Relaxed structures: CaSe

Biaxial strain was applied to CaSe in the (001) plane. Positive strain is tensile. The atoms and the rest of the lattice relaxed, so that the only stress is the imposed one.

CaSe (Fm-3m), -2% biaxial strain in the (001) plane, relaxed in PBEsol (Quantum ESPRESSO):
{"group": "I4/mmm", "cell": {"a": 4.066, "c": 5.906}, "sites": [["Ca", "2a", 0, 0, 0], ["Se", "2b", 0, 0, 0.5]]}

CaSe (Fm-3m), -3% biaxial strain in the (001) plane, relaxed in PBEsol (Quantum ESPRESSO):
{"group": "I4/mmm", "cell": {"a": 4.024, "c": 5.925}, "sites": [["Ca", "2a", 0, 0, 0], ["Se", "2b", 0, 0, 0.5]]}

CaSe (Fm-3m), -3% biaxial strain in the (001) plane, other dimensions held, relaxed in PBEsol (Quantum ESPRESSO):
{"group": "I4/mmm", "cell": {"a": 4.024, "c": 5.867}, "sites": [["Ca", "2a", 0, 0, 0], ["Se", "2b", 0, 0, 0.5]]}
